Relaxed structures: In2Al6As6BiSb

Shear strain was applied to In2Al6As6BiSb between [100] and [010]. The strain is the decrease of the right angle between them, in hundredths of a radian. Indices refer to the conventional cell of the ordered crystal (Cm). On the hexagonal axes of the simpler crystal in which Bi and Sb aren't told apart, [010] is of the type <11-20>. Only the atoms relaxed in the strained cells.

In2Al6As6BiSb (Cm), +1.5% shear strain between [100] and [010], relaxed in HSE06 (VASP):
16
Lattice="-0.0314 -4.1809 0 -1.8353 -0.0138 6.9963 -12.391 1.9974 -6.9948" pbc="T T T"
Al -12.682 -0.095 -5.815
As -10.29 -0.076 -5.186
Al -10.145 -0.083 -2.663
Al -13.608 -2.192 -2.328
Sb -7.555 -0.055 -1.979
As -11.21 -2.173 -1.701
In -3.242 -0.03 -0.847
Al -6.877 -2.147 -0.587
As -0.681 -0.002 -0.179
As -4.507 -2.116 0.061
Al -11.13 -2.182 0.821
Bi -8.502 -2.149 1.511
In -4.195 -2.127 2.642
Al -7.783 -0.06 2.974
As -1.632 -2.099 3.316
As -5.406 -0.032 3.574

In2Al6As6BiSb (Cm), +1.5% shear strain between [100] and [010], relaxed in PBEsol (VASP):
16
Lattice="-0.0314 -4.1799 0 -1.8345 -0.0138 6.9934 -12.3884 1.9969 -6.9926" pbc="T T T"
Al -12.683 -0.096 -5.813
As -10.288 -0.081 -5.186
Al -10.147 -0.087 -2.665
Al -13.61 -2.193 -2.329
Sb -7.56 -0.054 -1.978
As -11.208 -2.176 -1.705
In -3.233 -0.03 -0.846
Al -6.871 -2.146 -0.584
As -0.677 -0.003 -0.178
As -4.499 -2.115 0.061
Al -11.136 -2.186 0.816
Bi -8.507 -2.14 1.509
In -4.189 -2.126 2.641
Al -7.778 -0.052 2.977
As -1.631 -2.099 3.316
As -5.399 -0.03 3.574

In2Al6As6BiSb (Cm), +1.5% shear strain between [100] and [010], relaxed in r2SCAN (VASP):
16
Lattice="-0.0314 -4.1825 0 -1.836 -0.0138 6.9993 -12.4135 1.9982 -7.0024" pbc="T T T"
Al -12.703 -0.094 -5.821
As -10.31 -0.077 -5.193
Al -10.164 -0.084 -2.668
Al -13.631 -2.192 -2.331
Sb -7.571 -0.055 -1.984
As -11.231 -2.174 -1.706
In -3.244 -0.031 -0.85
Al -6.886 -2.148 -0.588
As -0.681 -0.001 -0.178
As -4.518 -2.117 0.058
Al -11.148 -2.183 0.818
Bi -8.517 -2.149 1.508
In -4.197 -2.128 2.642
Al -7.793 -0.06 2.973
As -1.631 -2.099 3.319
As -5.418 -0.032 3.572

In2Al6As6BiSb (Cm), +3% shear strain between [100] and [010], relaxed in HSE06 (VASP):
16
Lattice="-0.0627 -4.1809 0 -1.8353 -0.0275 6.9963 -12.3753 1.9044 -6.9948" pbc="T T T"
Al -12.681 -0.19 -5.815
As -10.29 -0.153 -5.185
Al -10.145 -0.167 -2.663
Al -13.624 -2.294 -2.328
Sb -7.555 -0.11 -1.98
As -11.226 -2.255 -1.7
In -3.242 -0.06 -0.847
Al -6.893 -2.203 -0.588
As -0.681 -0.003 -0.18
As -4.523 -2.142 0.062
Al -11.146 -2.273 0.822
Bi -8.517 -2.208 1.51
In -4.211 -2.163 2.643
Al -7.783 -0.121 2.973
As -1.648 -2.107 3.315
As -5.407 -0.064 3.575

In2Al6As6BiSb (Cm), +3% shear strain between [100] and [010], relaxed in PBEsol (VASP):
16
Lattice="-0.0627 -4.1799 0 -1.8345 -0.0275 6.9934 -12.3727 1.9039 -6.9926" pbc="T T T"
Al -12.683 -0.192 -5.813
As -10.288 -0.16 -5.185
Al -10.147 -0.173 -2.665
Al -13.625 -2.295 -2.33
Sb -7.56 -0.109 -1.979
As -11.224 -2.26 -1.704
In -3.233 -0.06 -0.844
Al -6.887 -2.203 -0.584
As -0.677 -0.005 -0.179
As -4.515 -2.139 0.062
Al -11.152 -2.281 0.816
Bi -8.523 -2.195 1.508
In -4.205 -2.16 2.642
Al -7.778 -0.109 2.976
As -1.647 -2.108 3.315
As -5.4 -0.059 3.575

In2Al6As6BiSb (Cm), +3% shear strain between [100] and [010], relaxed in r2SCAN (VASP):
16
Lattice="-0.0628 -4.1825 0 -1.836 -0.0275 6.9993 -12.3978 1.9051 -7.0024" pbc="T T T"
Al -12.703 -0.189 -5.821
As -10.31 -0.154 -5.192
Al -10.164 -0.167 -2.668
Al -13.647 -2.293 -2.332
Sb -7.571 -0.11 -1.985
As -11.247 -2.257 -1.705
In -3.245 -0.062 -0.849
Al -6.902 -2.205 -0.589
As -0.68 -0.002 -0.179
As -4.534 -2.143 0.059
Al -11.163 -2.275 0.819
Bi -8.532 -2.208 1.506
In -4.213 -2.165 2.643
Al -7.793 -0.121 2.972
As -1.647 -2.106 3.318
As -5.418 -0.064 3.573

In2Al6As6BiSb (Cm), +4.5% shear strain between [100] and [010], relaxed in HSE06 (VASP):
16
Lattice="-0.0941 -4.1809 0 -1.8353 -0.0413 6.9963 -12.3596 1.8113 -6.9948" pbc="T T T"
Al -12.681 -0.285 -5.816
As -10.291 -0.229 -5.183
Al -10.145 -0.25 -2.661
Al -13.639 -2.396 -2.329
Sb -7.554 -0.165 -1.983
As -11.242 -2.337 -1.698
In -3.242 -0.091 -0.845
Al -6.907 -2.26 -0.59
As -0.68 -0.005 -0.181
As -4.54 -2.167 0.064
Al -11.162 -2.365 0.823
Bi -8.532 -2.268 1.507
In -4.227 -2.199 2.644
Al -7.782 -0.183 2.971
As -1.663 -2.115 3.314
As -5.408 -0.095 3.577

In2Al6As6BiSb (Cm), +4.5% shear strain between [100] and [010], relaxed in PBEsol (VASP):
16
Lattice="-0.0941 -4.1799 0 -1.8345 -0.0413 6.9934 -12.3571 1.8109 -6.9926" pbc="T T T"
Al -12.683 -0.289 -5.815
As -10.289 -0.239 -5.184
Al -10.147 -0.26 -2.664
Al -13.64 -2.399 -2.331
Sb -7.559 -0.165 -1.981
As -11.24 -2.345 -1.703
In -3.233 -0.089 -0.842
Al -6.901 -2.261 -0.586
As -0.676 -0.008 -0.18
As -4.532 -2.163 0.065
Al -11.169 -2.376 0.816
Bi -8.54 -2.247 1.505
In -4.221 -2.194 2.644
Al -7.777 -0.163 2.974
As -1.662 -2.117 3.313
As -5.401 -0.089 3.578

In2Al6As6BiSb (Cm), +4.5% shear strain between [100] and [010], relaxed in r2SCAN (VASP):
16
Lattice="-0.0942 -4.1825 0 -1.836 -0.0413 6.9993 -12.3821 1.812 -7.0024" pbc="T T T"
Al -12.703 -0.283 -5.822
As -10.311 -0.23 -5.19
Al -10.164 -0.251 -2.667
Al -13.662 -2.395 -2.333
Sb -7.57 -0.166 -1.987
As -11.263 -2.339 -1.703
In -3.245 -0.092 -0.847
Al -6.917 -2.262 -0.591
As -0.68 -0.003 -0.18
As -4.551 -2.169 0.061
Al -11.179 -2.367 0.82
Bi -8.548 -2.266 1.504
In -4.229 -2.202 2.644
Al -7.792 -0.181 2.971
As -1.662 -2.114 3.317
As -5.419 -0.096 3.575
